Relaxed structures: PbSiC2

One point defect at a time was put into strained PbSiC2: Pb-on-Si antisite; Si-on-Pb antisite; Li interstitial. The perfect cell has 28 atoms. Its lattice was held, and the atoms relaxed.

A neutral Pb-on-Si antisite in PbSiC2 (R3m), under -1% of biaxial strain in the (0001) plane (on the ordered crystal's own axes), 28-atom cell, relaxed in PBE (Quantum ESPRESSO):
{"group": "R3", "cell": {"a": 8.954, "c": 17.073}, "sites": [["C", "3a", 0, 0, 0.1464], ["C", "3a", 0, 0, 0.655], ["C", "9b", 0.0418, 0.2378, 0.3228], ["C", "9b", 0.048, 0.2385, 0.7947], ["C", "9b", 0.1153, 0.7221, 0.6495], ["C", "9b", 0.1452, 0.7167, 0.1263], ["Pb", "3a", 0, 0, 0.0192], ["Pb", "3a", 0, 0, 0.5181], ["Pb", "9b", 0.0492, 0.2452, 0.1889], ["Pb", "9b", 0.1393, 0.7144, 0.5159], ["Si", "9b", 0.0449, 0.2321, 0.6866], ["Si", "9b", 0.1417, 0.7069, 0.019]]}

A neutral Si-on-Pb antisite in PbSiC2 (R3m), under -1% of biaxial strain in the (0001) plane (on the ordered crystal's own axes), 28-atom cell, relaxed in PBE (Quantum ESPRESSO):
{"group": "R3", "cell": {"a": 8.954, "c": 17.073}, "sites": [["C", "3a", 0, 0, 0.2077], ["C", "3a", 0, 0, 0.7015], ["C", "9b", 0.0465, 0.2379, 0.8934], ["C", "9b", 0.0525, 0.2371, 0.3643], ["C", "9b", 0.1402, 0.7108, 0.2285], ["C", "9b", 0.1664, 0.7072, 0.7054], ["Pb", "9b", 0.0518, 0.2446, 0.7563], ["Pb", "9b", 0.1425, 0.7194, 0.0906], ["Si", "3a", 0, 0, 0.0838], ["Si", "3a", 0, 0, 0.593], ["Si", "9b", 0.0492, 0.2367, 0.2551], ["Si", "9b", 0.1473, 0.7128, 0.5945]]}

A neutral Li interstitial in PbSiC2 (R3m), under -1% of biaxial strain in the (0001) plane (on the ordered crystal's own axes), 28-atom cell, relaxed in PBE (Quantum ESPRESSO):
{"group": "R3", "cell": {"a": 8.954, "c": 17.073}, "sites": [["C", "3a", 0, 0, 0.4145], ["C", "3a", 0, 0, 0.9383], ["C", "9b", 0.0454, 0.2363, 0.6089], ["C", "9b", 0.0459, 0.2332, 0.0805], ["C", "9b", 0.1437, 0.7136, 0.9436], ["C", "9b", 0.1457, 0.7187, 0.4143], ["Li", "3a", 0, 0, 0.0514], ["Pb", "3a", 0, 0, 0.8041], ["Pb", "9b", 0.0431, 0.2364, 0.4722], ["Pb", "9b", 0.135, 0.7155, 0.8091], ["Si", "3a", 0, 0, 0.3075], ["Si", "9b", 0.0483, 0.2453, 0.9722], ["Si", "9b", 0.1425, 0.7135, 0.3072]]}
